Tetragonal TiNi6Sb from first principles

The starting structure is a calculated one, made by putting other elements into a structure from the Materials Project or the Crystallography Open Database and relaxing it with the learned potential PET-OMat.

How was it computed?
Structure relaxed by r2SCAN in the program VASP. Relaxed separately: PBEsol (VASP) and the machine-learned potential MACE-MPA-0.

Computing times, on virtual CPUs of a shared AMD EPYC server
Method | k-points | One run
r2SCAN (VASP) | 10×10×5 | not given
r2SCAN (GPAW) | 10×10×5 | 3.6 min on 8 CPUs
PBEsol (VASP) | 10×10×5 | not given
TPSS (VASP) | 10×10×5 | not given
MACE-MPA-0 | n/a | under 1 s on 1 CPU
PBEsol+DMFT (w2dynamics) | 14×14×6 | not given
One run is the wall time to compute the 8-atom cell from scratch, at fixed geometry with those k-points, plus any analysis of its bands, orbitals and charges, which differs between methods. DMFT's k-points and times are for primitive cells, which can have fewer atoms, and one run covers its bands and all the iterations of its loop.

The properties listed below are for a state with no moment on Ni. The density of states is a broadened average over interpolated bands, and can be 20% or more from the value at the Fermi level itself.

What does the calculation predict?
Property | Method and value
Formation energy (eV/atom) | r2SCAN gives −0.287, PBEsol gives −0.347, MACE-MPA-0 gives −0.304
Volume per atom (Å³) | r2SCAN gives 12.00, PBEsol gives 11.85, MACE-MPA-0 gives 12.36
Bulk modulus (GPa) | MACE-MPA-0 gives 172
Density of states at E_F (states/eV per atom) | r2SCAN gives 0.51, PBEsol gives 0.52
Highest phonon at Γ (cm⁻¹) | PBEsol gives 289, MACE-MPA-0 gives 268

It has no band gap in r2SCAN, and the states at the Fermi level are mainly Ni d. Dynamical mean-field theory (PBEsol+DMFT in w2dynamics; U = 8.5 eV and J = 0.93 eV on Ni d; U = 3.7 eV and J = 0.57 eV on Ti d; a static U of 2 eV on Sb p) describes the paramagnet at 600 K. Such results depend on U and J, and some true Mott insulators stay metals. The paramagnet is a Fermi liquid. It has a mass enhancement of 1.4 and no large unscreened d moment.

What is known of its stability?
At 0 K, PBEsol finds no imaginary vibration at the zone centre.

Where are the atoms?
The crystal is tetragonal (P4/mmm). Its primitive cell in POSCAR format:
TiNi6Sb
1.0
3.6448 0 0
0 3.6448 0
0 0 7.2244
Ti Ni Sb
1 6 1
Direct
0 0 0
0.5 0.5 0
0.5 0.5 0.5
0 0.5 0.2403
0 0.5 0.7597
0.5 0 0.2403
0.5 0 0.7597
0 0 0.5